Relaxed structures: LiHSe

One point defect at a time was put into LiHSe: H vacancy; Se interstitial. The perfect cell has 72 atoms. Its lattice was held, and the atoms relaxed.

LiHSe (Cc), relaxed in HSE06:
{"group": "Cc", "cell": {"a": 5.872, "b": 5.867, "c": 6.396, "beta": 93.2}, "sites": [["H", "4a", 0.0624, 0.4334, 0.7028], ["Li", "4a", 0.0014, 0.0164, 0.9971], ["Se", "4a", 0.2389, 0.2602, 0.7467]]}

A neutral H vacancy in LiHSe (Cc), 72-atom cell, spin-polarized, relaxed in HSE06:
71
Lattice="3.325 8.8009 -6.3689 3.325 -8.8009 -6.3689 -11.7441 0 -0.0592" pbc="T T T"
H -1.869 0.38 -11.499
H 4.008 0.378 -11.458
Se -3.774 -1.534 -11.234
Se 2.088 -1.543 -11.174
Se -0.848 1.397 -11.218
Se 5.027 1.395 -11.173
Li -2.34 -3.022 -9.621
Li 3.544 -3.035 -9.584
Li -5.257 -0.113 -9.632
Li 0.577 -0.096 -9.601
Li -2.329 2.819 -9.618
Li 3.536 2.827 -9.583
H -5.003 -3.327 -8.315
H 3.82 -0.386 -8.272
H -4.961 2.498 -8.274
H 0.876 2.545 -8.271
H -2.063 5.47 -8.307
H 3.826 5.466 -8.253
H 3.759 -6.205 -8.233
Se 1.98 -4.421 -8.001
Se -3.979 -4.342 -8.036
Se -0.91 -1.547 -8.022
Se -6.91 -1.407 -8.042
Se -3.931 1.477 -8.043
Se 1.892 1.521 -8
Se -6.9 4.445 -8.044
Se -1.041 4.457 -8.018
H 0.122 -2.587 -7.856
Li -8.399 3.018 -6.455
Li -2.523 -8.714 -6.418
Li 3.336 -8.704 -6.396
Li -5.473 -5.769 -6.443
Li 0.408 -5.782 -6.409
Li -8.401 -2.835 -6.449
Li -2.523 -2.846 -6.432
Li -5.448 0.088 -6.441
Li 0.408 0.072 -6.416
Li -2.528 3.01 -6.433
Li -5.456 5.946 -6.436
Li 0.398 5.962 -6.41
H -8.115 6.247 -5.152
H -8.128 -5.484 -5.127
H -2.248 -5.496 -5.102
H -5.181 -2.556 -5.13
H 0.688 -2.547 -5.059
H -8.115 0.378 -5.146
H -2.26 0.373 -5.121
H -5.173 3.3 -5.104
H 0.681 3.321 -5.095
H -2.256 6.242 -5.095
Se -7.107 -4.466 -4.851
Se -7.102 1.399 -4.85
Se -1.23 -4.476 -4.823
Se -4.163 -1.54 -4.839
Se 1.714 -1.532 -4.789
Se -1.235 1.384 -4.839
Se -4.159 4.325 -4.829
Se 1.703 4.338 -4.82
Li -8.59 -3.036 -3.253
Li -8.61 2.839 -3.266
Li -2.72 -3.042 -3.232
Li -5.66 -0.105 -3.247
Li 0.204 -0.089 -3.216
Li -2.716 2.824 -3.235
H -8.324 -0.39 -1.914
H -2.449 -0.397 -1.92
H -5.382 2.535 -1.926
Se -7.299 -1.407 -1.653
Se -10.278 1.565 -1.679
Se -1.428 -1.412 -1.632
Se -4.359 1.52 -1.646

A neutral H vacancy in LiHSe (Cc), 72-atom cell, spin-polarized, relaxed in PBEsol:
71
Lattice="3.3651 8.6133 -6.3754 3.3651 -8.6133 -6.3754 -11.5389 0 0.1228" pbc="T T T"
H -1.675 0.349 -11.48
H 4.084 0.364 -11.527
Se 2.239 -1.516 -11.095
Se -0.662 1.364 -11.085
Se 5.114 1.365 -11.14
Se -3.518 -1.493 -11.045
Li -2.142 -3.028 -9.473
Li 3.637 -3.045 -9.521
Li 0.727 -0.16 -9.51
Li -2.154 2.712 -9.485
Li 3.631 2.711 -9.523
Li -5.027 -0.159 -9.441
H 3.855 -0.356 -8.373
H 0.975 2.502 -8.293
H -1.923 5.386 -8.323
H 3.877 5.371 -8.32
H 3.695 -5.943 -8.176
H -4.797 -3.228 -8.233
H -4.819 2.512 -8.229
Se 2.099 -4.349 -7.953
Se -3.779 -4.253 -7.878
Se -0.661 -1.622 -7.932
Se -3.785 1.495 -7.903
Se 1.993 1.477 -7.938
Se -0.904 4.375 -7.932
H 0.403 -2.687 -7.792
Se -6.674 -1.367 -7.837
Se -6.647 4.35 -7.823
Li 0.525 -5.58 -6.354
Li 3.332 -2.726 -6.386
Li 0.526 0.062 -6.356
Li 0.49 5.896 -6.352
Li -2.37 -8.464 -6.292
Li -5.283 -5.599 -6.28
Li -2.324 -2.758 -6.321
Li -5.278 0.166 -6.273
Li -2.397 3.016 -6.329
Li -8.157 -8.465 -6.243
Li -8.151 2.99 -6.234
Li -5.254 5.869 -6.248
H -2.178 0.336 -5.179
H 0.73 3.245 -5.161
H -7.93 -5.379 -5.067
H -2.134 -5.412 -5.094
H -5 -2.512 -5.145
H 0.731 -2.482 -5.065
H -4.987 3.186 -5.063
H -7.894 6.1 -5.058
H -2.153 6.092 -5.105
H -7.917 0.346 -5.041
Se -1.138 1.339 -4.819
Se 1.756 4.262 -4.806
Se -6.914 -4.36 -4.691
Se -1.119 -4.393 -4.718
Se -3.992 -1.495 -4.741
Se 1.777 -1.489 -4.697
Se -3.991 4.222 -4.674
Se -6.915 1.368 -4.634
Li 0.234 -0.085 -3.163
Li -2.62 -3.017 -3.146
Li -5.495 -0.167 -3.099
Li -2.561 2.694 -3.125
Li -8.455 2.751 -3.066
Li -8.38 -3.032 -3.042
H -2.387 -0.357 -1.951
H -5.253 2.491 -1.933
H -8.16 -0.365 -1.824
Se -1.368 -1.376 -1.576
Se -7.131 -1.38 -1.475
Se -4.236 1.481 -1.535
Se -10.141 1.603 -1.47

A neutral H vacancy in LiHSe (Cc), 72-atom cell, spin-polarized, relaxed in r2SCAN:
71
Lattice="3.3435 8.7812 -6.359 3.3435 -8.7812 -6.359 -11.7486 0 -0.0273" pbc="T T T"
H -1.832 0.381 -11.478
H 4.043 0.385 -11.453
Se -3.746 -1.53 -11.188
Se -0.817 1.398 -11.181
Se 2.118 -1.541 -11.132
Se 5.061 1.397 -11.146
Li -2.322 -3.026 -9.579
Li 3.567 -3.049 -9.551
Li -5.235 -0.126 -9.582
Li 0.596 -0.103 -9.568
Li -2.307 2.801 -9.578
Li 3.56 2.813 -9.556
H -4.977 -3.321 -8.289
H 3.849 -0.386 -8.284
H -4.931 2.486 -8.264
H 0.906 2.539 -8.26
H -2.04 5.458 -8.301
H 3.78 -6.189 -8.232
H 3.86 5.451 -8.248
Se 1.995 -4.403 -7.975
Se -3.959 -4.336 -7.993
Se -0.9 -1.536 -7.994
Se -6.893 -1.404 -7.992
Se -3.906 1.468 -8.002
Se 1.916 1.513 -7.974
Se -6.876 4.427 -7.99
Se -1.024 4.447 -7.987
H 0.133 -2.578 -7.82
Li -2.507 -8.685 -6.384
Li 3.35 -8.676 -6.38
Li -5.463 -5.748 -6.405
Li 0.425 -5.748 -6.388
Li -2.508 -2.83 -6.399
Li 3.342 -2.818 -6.382
Li -5.44 0.101 -6.4
Li 0.422 0.077 -6.392
Li -8.387 3.016 -6.404
Li -2.516 3.015 -6.399
Li -5.443 5.938 -6.392
Li 0.408 5.959 -6.384
H -8.117 -5.473 -5.115
H -2.226 -5.483 -5.096
H -5.163 -2.549 -5.123
H 0.703 -2.536 -5.051
H -8.098 0.376 -5.121
H -2.245 0.377 -5.12
H -5.146 3.286 -5.081
H 0.701 3.313 -5.099
H -8.099 6.231 -5.135
H -2.242 6.232 -5.09
Se -7.102 -4.455 -4.818
Se -1.216 -4.462 -4.796
Se -4.152 -1.533 -4.808
Se 1.726 -1.524 -4.766
Se -7.093 1.397 -4.803
Se -1.221 1.384 -4.817
Se -4.143 4.317 -4.788
Se 1.717 4.331 -4.807
Li -8.589 -3.041 -3.212
Li -2.719 -3.044 -3.209
Li -5.655 -0.116 -3.213
Li 0.205 -0.096 -3.199
Li -8.612 2.826 -3.226
Li -2.698 2.809 -3.201
H -8.315 -0.393 -1.897
H -2.439 -0.397 -1.927
H -5.371 2.524 -1.925
Se -7.294 -1.411 -1.618
Se -1.425 -1.412 -1.616
Se -4.352 1.512 -1.62
Se -10.283 1.562 -1.641

A neutral Se interstitial in LiHSe (Cc), 72-atom cell, relaxed in HSE06:
73
Lattice="3.325 8.8009 -6.3689 3.325 -8.8009 -6.3689 -11.7441 0 -0.0592" pbc="T T T"
H 3.588 0.202 -11.653
H -1.849 0.427 -11.472
Se -3.779 -1.514 -11.251
Se 2.027 -1.595 -11.191
Se -0.82 1.431 -11.178
Se 4.677 1.044 -11.139
Li -2.305 -3.014 -9.656
Li 3.55 -3.03 -9.588
Li -5.335 -0.207 -9.629
Li 0.615 -0.1 -9.584
Li 3.412 2.714 -9.591
Li -2.263 2.896 -9.589
H 0.818 -3.291 -8.657
H 3.885 5.409 -8.486
H -4.946 -3.314 -8.314
H -2.046 -0.388 -8.273
H 3.836 -0.436 -8.259
H -4.988 2.534 -8.293
H 0.83 2.51 -8.173
H -2.014 5.471 -8.211
Se -3.906 -4.319 -8.063
Se 1.785 -4.265 -8.139
Se -3.964 1.505 -8.083
Se -6.859 4.421 -8.121
Se -6.911 -1.457 -7.973
Se -1.019 -1.408 -8.033
Se 1.875 1.51 -7.928
Se -0.988 4.462 -7.926
Li -8.377 3.042 -6.456
Li -5.475 5.975 -6.464
Li -2.506 -8.676 -6.394
Li 3.274 -8.686 -6.362
Li -5.318 -5.702 -6.418
Li 0.425 -5.748 -6.433
Li 3.289 -2.913 -6.385
Li -2.464 -2.83 -6.424
Li 0.409 0.043 -6.385
Li -5.422 0.114 -6.436
Li -2.524 2.979 -6.429
Li 0.449 5.985 -6.38
H -5.086 -2.398 -5.295
Se -8.396 -5.601 -5.22
H -2.242 -5.492 -5.155
H -8.108 0.393 -5.168
H -5.251 3.314 -5.183
H -8.104 6.257 -5.188
H -2.202 0.364 -5.108
H 0.732 3.347 -5.096
H -2.322 6.2 -5.127
H 0.696 -2.581 -4.979
Se -7.085 1.398 -4.858
Se -4.205 4.304 -4.902
Se -1.224 -4.491 -4.814
Se -6.652 -4.068 -4.752
Se 1.727 -1.557 -4.783
Se -4.053 -1.452 -4.833
Se -1.198 1.398 -4.821
Se 1.754 4.358 -4.795
H -9.175 -5.265 -4.001
Li -8.449 -2.878 -3.251
Li -8.556 2.844 -3.26
Li -2.746 2.814 -3.279
Li -2.724 -3.06 -3.221
Li -5.637 -0.104 -3.248
Li 0.257 -0.075 -3.196
H -2.413 -0.424 -1.967
H -5.377 2.528 -1.961
H 0.538 2.601 -1.976
H -8.301 -0.304 -1.876
Se -1.386 -1.427 -1.658
Se -4.352 1.524 -1.656
Se -10.215 1.587 -1.651
Se -7.291 -1.331 -1.594

A neutral Se interstitial in LiHSe (Cc), 72-atom cell, relaxed in PBEsol:
73
Lattice="3.3651 8.6133 -6.3754 3.3651 -8.6133 -6.3754 -11.5389 0 0.1228" pbc="T T T"
H 3.683 0.166 -11.741
H -1.642 0.404 -11.447
Se 2.152 -1.558 -11.124
Se -3.515 -1.492 -11.109
Se -0.636 1.427 -11.057
Se 4.738 0.938 -11.019
Li -2.113 -3.006 -9.526
Li 3.654 -2.99 -9.541
Li 0.759 -0.114 -9.494
Li 3.474 2.61 -9.536
Li -2.125 2.815 -9.488
Li -5.03 -0.315 -9.417
H 0.939 -3.158 -8.675
H 3.985 5.278 -8.611
H 3.956 -0.391 -8.38
H -1.901 -0.346 -8.285
H -4.747 -3.217 -8.244
H -4.806 2.446 -8.248
H 0.912 2.5 -8.18
H -1.868 5.371 -8.231
Se 1.886 -4.137 -8.076
Se -0.877 -1.371 -7.95
Se -6.567 4.287 -7.977
Se -3.705 -4.228 -7.913
Se -3.752 1.446 -7.931
Se 1.958 1.496 -7.844
Se -0.851 4.364 -7.828
Se -6.644 -1.427 -7.749
Li 3.319 -2.775 -6.366
Li -2.372 -8.418 -6.271
Li 3.317 -8.436 -6.303
Li 0.6 -5.567 -6.323
Li -5.156 -5.52 -6.268
Li -2.323 -2.716 -6.309
Li 0.482 0.091 -6.308
Li -5.214 0.155 -6.253
Li -2.383 2.957 -6.314
Li -5.266 5.873 -6.324
Li 0.531 5.915 -6.308
Li -8.108 3.036 -6.249
H -2.111 -5.387 -5.19
H -4.942 -2.38 -5.167
H 0.797 3.277 -5.16
H -2.116 0.346 -5.078
H -7.885 0.364 -5.081
H -5.102 3.198 -5.138
H -2.243 6.04 -5.104
H -7.897 6.103 -5.116
Se -8.22 -5.6 -5.038
H 0.73 -2.544 -5.043
Se -4.057 4.195 -4.774
Se 1.817 4.284 -4.759
Se -1.101 -4.391 -4.739
Se -6.488 -3.952 -4.652
Se 1.76 -1.515 -4.736
Se -3.891 -1.423 -4.681
Se -6.875 1.374 -4.669
Se -1.1 1.377 -4.724
H -8.978 -5.217 -3.783
Li -2.641 2.72 -3.168
Li -2.61 -3.053 -3.116
Li -8.226 -2.869 -3.085
Li -5.471 -0.138 -3.085
Li 0.298 -0.114 -3.13
Li -8.362 2.739 -3.063
H -2.348 -0.408 -1.99
H 0.522 2.581 -2.02
H -5.221 2.52 -1.889
H -8.161 -0.277 -1.823
Se -1.32 -1.399 -1.575
Se -4.209 1.496 -1.513
Se -7.137 -1.286 -1.441
Se -10.026 1.569 -1.434

A neutral Se interstitial in LiHSe (Cc), 72-atom cell, relaxed in r2SCAN:
73
Lattice="3.3435 8.7812 -6.359 3.3435 -8.7812 -6.359 -11.7486 0 -0.0273" pbc="T T T"
H 3.624 0.199 -11.67
H -1.814 0.427 -11.442
Se 2.054 -1.587 -11.159
Se -3.746 -1.502 -11.202
Se 4.694 1.027 -11.102
Se -0.795 1.437 -11.133
Li -2.286 -3.016 -9.616
Li 3.577 -3.024 -9.561
Li -5.31 -0.221 -9.574
Li 3.43 2.702 -9.559
Li -2.254 2.891 -9.554
Li 0.636 -0.102 -9.55
H 0.851 -3.288 -8.675
H 3.918 5.393 -8.498
H -4.92 -3.308 -8.287
H 3.868 -0.434 -8.257
H -4.969 2.525 -8.257
H -2.021 -0.387 -8.247
H 0.849 2.5 -8.154
H -1.987 5.462 -8.187
Se 1.806 -4.251 -8.116
Se -6.839 4.407 -8.074
Se -3.883 -4.313 -8.021
Se -0.997 -1.409 -8.003
Se -3.945 1.497 -8.042
Se -6.892 -1.454 -7.916
Se 1.895 1.504 -7.894
Se -0.969 4.45 -7.888
Li -2.5 -8.641 -6.359
Li -5.318 -5.679 -6.381
Li 0.452 -5.725 -6.403
Li 3.305 -2.896 -6.368
Li -2.449 -2.816 -6.39
Li 0.422 0.046 -6.357
Li -5.409 0.123 -6.391
Li -8.368 3.046 -6.405
Li -2.513 2.979 -6.396
Li -5.466 5.972 -6.424
Li 0.463 5.984 -6.354
Li 3.293 -8.649 -6.344
H -5.067 -2.389 -5.286
Se -8.383 -5.612 -5.181
H -2.214 -5.483 -5.157
H -5.242 3.306 -5.174
H -8.089 6.254 -5.171
H -8.094 0.392 -5.144
H -2.184 0.367 -5.101
H 0.752 3.351 -5.092
H -2.307 6.183 -5.114
H 0.714 -2.58 -4.979
Se -4.198 4.293 -4.872
Se -1.208 -4.48 -4.788
Se 1.74 -1.554 -4.763
Se -4.039 -1.447 -4.8
Se -7.075 1.396 -4.816
Se -1.183 1.4 -4.796
Se 1.771 4.359 -4.777
Se -6.644 -4.043 -4.727
H -9.158 -5.279 -3.956
Li -2.743 2.797 -3.255
Li -2.722 -3.066 -3.196
Li -8.443 -2.887 -3.211
Li -5.634 -0.116 -3.213
Li 0.261 -0.085 -3.182
Li -8.553 2.833 -3.222
H -2.402 -0.426 -1.971
H -5.363 2.524 -1.958
H 0.544 2.597 -1.987
H -8.297 -0.305 -1.867
Se -1.379 -1.427 -1.642
Se -7.291 -1.328 -1.56
Se -4.346 1.518 -1.629
Se -10.215 1.583 -1.622
